Relaxed structures: Pd2Au8Ag

Films of Pd2Au8Ag were cut with (001), (100) or (110) faces. Each has the bulk's composition, and bare surfaces. Indices refer to the conventional cell of the ordered crystal (C2/m). The in-plane lattice was held at the bulk's, and all atoms relaxed.

Pd2Au8Ag (C2/m), relaxed in PBEsol:
{"group": "C2/m", "cell": {"a": 14.514, "b": 4.05, "c": 6.394, "beta": 105.5}, "sites": [["Ag", "2a", 0, 0, 0], ["Au", "4i", 0.0467, 0.5, 0.7284], ["Au", "4i", 0.0937, 0, 0.4568], ["Au", "4i", 0.1383, 0.5, 0.1889], ["Au", "4i", 0.1827, 0, 0.9112], ["Pd", "4i", 0.2273, 0.5, 0.6363]]}

The (001) surface of Pd2Au8Ag (C2/m), 12.3 Å film, relaxed in r2SCAN:
22
Lattice="4.094 0 0 -2.047 7.3253 0 0 0 24.7981" pbc="T T F"
Au 2.047 5.009 6.651
Pd 2.047 2.178 7.186
Au 0 6.731 7.468
Au 0 3.827 8.062
Au 0 0.999 8.646
Ag 2.047 5.584 9.343
Au 2.047 2.739 9.863
Au 0 7.29 10.453
Au 0 4.418 10.979
Pd 0 1.614 11.534
Au 2.047 6.172 12.133
Au 2.047 3.252 12.665
Pd 2.047 0.486 13.264
Au 0 5.007 13.819
Au 0 2.135 14.345
Au 2.047 6.685 14.935
Ag 2.047 3.841 15.455
Au 2.047 1.1 16.152
Au 0 5.597 16.736
Au 0 2.693 17.33
Pd 2.047 7.247 17.613
Au 2.047 4.415 18.147

The (001) surface of Pd2Au8Ag (C2/m), 12.3 Å film, relaxed in PBEsol:
22
Lattice="4.0495 0 0 -2.0247 7.2569 0 0 0 24.7981" pbc="T T F"
Au 2.025 4.973 6.695
Pd 2.025 2.177 7.227
Au 0 6.678 7.533
Au 0 3.812 8.122
Au 0 1.013 8.689
Ag 2.025 5.544 9.366
Au 2.025 2.722 9.89
Au 0 7.227 10.465
Au 0 4.383 10.994
Pd 0 1.599 11.55
Au 2.025 6.109 12.132
Au 2.025 3.227 12.666
Pd 2.025 0.481 13.248
Au 0 4.953 13.804
Au 0 2.11 14.333
Au 2.025 6.614 14.909
Ag 2.025 3.793 15.432
Au 2.025 1.067 16.109
Au 0 5.524 16.676
Au 0 2.659 17.265
Pd 2.025 7.16 17.572
Au 2.025 4.364 18.103

The (100) surface of Pd2Au8Ag (C2/m), 14.0 Å film, relaxed in r2SCAN:
22
Lattice="4.094 0 0 0 6.4637 0 0 0 26.3482" pbc="T T F"
Pd 0 5.309 6.689
Au 2.047 0.69 7.096
Au 0 2.58 7.574
Au 2.047 4.446 8.262
Au 0 0.053 9.069
Ag 2.047 1.99 9.639
Au 0 3.922 10.276
Au 2.047 5.858 10.991
Au 0 1.311 11.609
Au 2.047 3.271 12.213
Pd 0 5.211 12.835
Pd 2.047 0.718 13.513
Au 0 2.658 14.135
Au 2.047 4.618 14.739
Au 0 0.071 15.357
Au 2.047 2.007 16.073
Ag 0 3.939 16.71
Au 2.047 5.877 17.28
Au 0 1.484 18.086
Au 2.047 3.349 18.774
Au 0 5.24 19.253
Pd 2.047 0.62 19.659

The (100) surface of Pd2Au8Ag (C2/m), 14.0 Å film, relaxed in PBEsol:
22
Lattice="4.0495 0 0 0 6.3937 0 0 0 26.3482" pbc="T T F"
Pd 0 5.253 6.731
Au 2.025 0.695 7.155
Au 0 2.576 7.64
Au 2.025 4.434 8.328
Au 0 0.069 9.095
Ag 2.025 1.983 9.67
Au 0 3.888 10.305
Au 2.025 5.802 11.001
Au 0 1.303 11.62
Au 2.025 3.24 12.222
Pd 0 5.161 12.842
Pd 2.025 0.704 13.506
Au 0 2.625 14.126
Au 2.025 4.562 14.728
Au 0 0.063 15.347
Au 2.025 1.977 16.043
Ag 0 3.882 16.678
Au 2.025 5.796 17.253
Au 0 1.431 18.02
Au 2.025 3.289 18.708
Au 0 5.17 19.194
Pd 2.025 0.612 19.617

The (110) surface of Pd2Au8Ag (C2/m), 7.8 Å film, relaxed in r2SCAN:
22
Lattice="6.4637 -0.0032 0 -1.9799 7.3437 0 0 0 20.4053" pbc="T T F"
Au -0.08 7.257 6.625
Au 3.818 6.048 6.94
Pd 1.273 4.882 7.312
Au 5.175 3.692 7.542
Au 2.607 2.453 7.743
Ag -0.026 1.27 8.086
Au 1.931 7.307 8.553
Au -0.678 6.035 9.025
Pd 3.194 4.752 9.337
Au 0.689 3.523 9.69
Au 4.519 2.315 9.998
Au 1.943 1.079 10.408
Au 3.793 7.215 10.716
Pd 1.288 5.986 11.069
Au 5.16 4.703 11.38
Au 2.551 3.43 11.853
Ag 0.025 2.127 12.32
Au 3.855 0.941 12.663
Au -0.693 7.046 12.863
Pd 3.209 5.856 13.093
Au 0.664 4.69 13.466
Au 4.562 3.481 13.78

The (110) surface of Pd2Au8Ag (C2/m), 7.8 Å film, relaxed in PBEsol:
22
Lattice="6.3937 0.007 0 -1.947 7.2782 0 0 0 20.4053" pbc="T T F"
Au -0.069 7.193 6.651
Au 3.793 5.999 6.967
Pd 1.272 4.84 7.338
Au 5.123 3.656 7.58
Au 2.58 2.424 7.789
Ag -0.023 1.242 8.129
Au 1.919 7.245 8.568
Au -0.66 5.978 9.03
Pd 3.164 4.723 9.345
Au 0.682 3.496 9.693
Au 4.472 2.304 10.009
Au 1.925 1.071 10.396
Au 3.769 7.158 10.712
Pd 1.287 5.93 11.061
Au 5.111 4.675 11.375
Au 2.531 3.409 11.837
Ag 0.027 2.127 12.276
Au 3.817 0.951 12.617
Au -0.672 6.997 12.826
Pd 3.178 5.813 13.068
Au 0.657 4.654 13.438
Au 4.519 3.46 13.754
